Relaxed structures: WMo4S10

Sheets with different numbers of layers were taken from layered WMo4S10, stacked as in the bulk. Each sheet stands free in vacuum, and its atoms and in-plane lattice relaxed.

WMo4S10 (Cm), relaxed in r2SCAN+D3(BJ):
{"group": "Cm", "cell": {"a": 15.343, "b": 3.171, "c": 11.032, "beta": 92.71}, "sites": [["Mo", "2a", 0.0999, 0.5, 0.7996], ["Mo", "2a", 0.1998, 0, 0.5998], ["Mo", "2a", 0.3999, 0, 0.1993], ["Mo", "2a", 0.4998, 0.5, 0.9997], ["S", "2a", 0.0173, 0, 0.217], ["S", "2a", 0.0491, 0, 0.649], ["S", "2a", 0.1172, 0.5, 0.017], ["S", "2a", 0.1489, 0.5, 0.4489], ["S", "2a", 0.2173, 0, 0.8172], ["S", "2a", 0.2487, 0, 0.2493], ["S", "2a", 0.3174, 0.5, 0.6174], ["S", "2a", 0.3491, 0.5, 0.0488], ["S", "2a", 0.417, 0, 0.4176], ["S", "2a", 0.4492, 0, 0.8489], ["W", "2a", 0.2994, 0.5, 0.4004]]}

WMo4S10 (Cm), relaxed in rVV10:
{"group": "Cm", "cell": {"a": 15.468, "b": 3.218, "c": 11.16, "beta": 93.27}, "sites": [["Mo", "2a", 0.0999, 0.5, 0.7996], ["Mo", "2a", 0.1998, 0, 0.5998], ["Mo", "2a", 0.3999, 0, 0.1993], ["Mo", "2a", 0.4998, 0.5, 0.9997], ["S", "2a", 0.0181, 0, 0.2179], ["S", "2a", 0.0483, 0, 0.6481], ["S", "2a", 0.1181, 0.5, 0.0179], ["S", "2a", 0.148, 0.5, 0.4481], ["S", "2a", 0.2182, 0, 0.818], ["S", "2a", 0.2479, 0, 0.2484], ["S", "2a", 0.3183, 0.5, 0.6183], ["S", "2a", 0.3482, 0.5, 0.048], ["S", "2a", 0.4179, 0, 0.4184], ["S", "2a", 0.4483, 0, 0.8481], ["W", "2a", 0.2994, 0.5, 0.4004]]}

A sheet of WMo4S10 (Cm), 1 layer, relaxed in r2SCAN+D3(BJ):
15
Lattice="13.8281 0.0001 0 -0.3638 3.151 0 0 0 16.1577" pbc="T T F"
S 3.641 0.42 6.523
S 9.092 1.05 6.523
S 0.73 1.681 6.524
S 6.186 2.311 6.52
S 11.647 2.941 6.523
Mo 0.001 0 8.078
Mo 5.458 0.63 8.078
Mo 10.922 1.261 8.078
Mo 2.55 1.891 8.078
W 7.997 2.52 8.078
S 3.641 0.42 9.634
S 9.092 1.05 9.634
S 0.73 1.681 9.633
S 6.186 2.311 9.636
S 11.647 2.941 9.634

A sheet of WMo4S10 (Cm), 1 layer, relaxed in rVV10:
15
Lattice="14.0067 0.0001 0 -0.3685 3.1917 0 0 0 16.1577" pbc="T T F"
S 3.687 0.426 6.501
S 9.21 1.063 6.5
S 0.739 1.703 6.502
S 6.265 2.341 6.498
S 11.798 2.979 6.501
Mo 0.001 0 8.078
Mo 5.528 0.638 8.078
Mo 11.064 1.277 8.078
Mo 2.583 1.915 8.078
W 8.1 2.552 8.078
S 3.687 0.426 9.656
S 9.21 1.063 9.657
S 0.739 1.703 9.655
S 6.265 2.341 9.659
S 11.798 2.979 9.656

A sheet of WMo4S10 (Cm), 2 layers, relaxed in r2SCAN+D3(BJ):
30
Lattice="13.8253 0.0001 0 -0.3637 3.1504 0 0 0 22.3408" pbc="T T F"
S 3.64 0.42 6.527
S 9.09 1.05 6.525
S 0.73 1.68 6.528
S 6.184 2.31 6.523
S 11.645 2.941 6.526
Mo 0.001 0 8.081
Mo 5.457 0.63 8.082
Mo 10.92 1.261 8.08
Mo 2.549 1.891 8.082
W 7.995 2.519 8.081
S 3.64 0.42 9.636
S 9.09 1.05 9.634
S 0.73 1.68 9.635
S 6.185 2.31 9.638
S 11.644 2.941 9.635
S 5.459 0.63 12.705
S 10.914 1.26 12.702
S 2.549 1.89 12.704
S 8.006 2.521 12.705
S 13.456 3.15 12.705
Mo 1.824 0.211 14.258
Mo 7.279 0.84 14.258
W 12.725 1.469 14.258
Mo 4.367 2.1 14.258
Mo 9.823 2.73 14.259
S 5.459 0.63 15.812
S 10.915 1.26 15.817
S 2.549 1.891 15.813
S 8.005 2.52 15.814
S 13.456 3.15 15.814

A sheet of WMo4S10 (Cm), 2 layers, relaxed in rVV10:
30
Lattice="14.0173 0.0001 0 -0.3688 3.1942 0 0 0 22.3408" pbc="T T F"
S 3.69 0.426 6.491
S 9.217 1.064 6.489
S 0.74 1.704 6.493
S 6.27 2.342 6.487
S 11.807 2.982 6.491
Mo 0.001 0 8.068
Mo 5.532 0.639 8.067
Mo 11.072 1.278 8.067
Mo 2.585 1.917 8.068
W 8.106 2.554 8.066
S 3.691 0.426 9.645
S 9.217 1.064 9.644
S 0.74 1.704 9.644
S 6.271 2.342 9.647
S 11.806 2.982 9.644
S 5.535 0.639 12.697
S 11.066 1.278 12.693
S 2.584 1.917 12.696
S 8.117 2.556 12.696
S 13.644 3.194 12.695
Mo 1.85 0.214 14.272
Mo 7.38 0.852 14.272
W 12.901 1.49 14.272
Mo 4.428 2.13 14.271
Mo 9.959 2.768 14.272
S 5.535 0.639 15.847
S 2.585 1.917 15.849
S 8.117 2.556 15.849
S 11.066 1.278 15.853
S 13.643 3.194 15.85
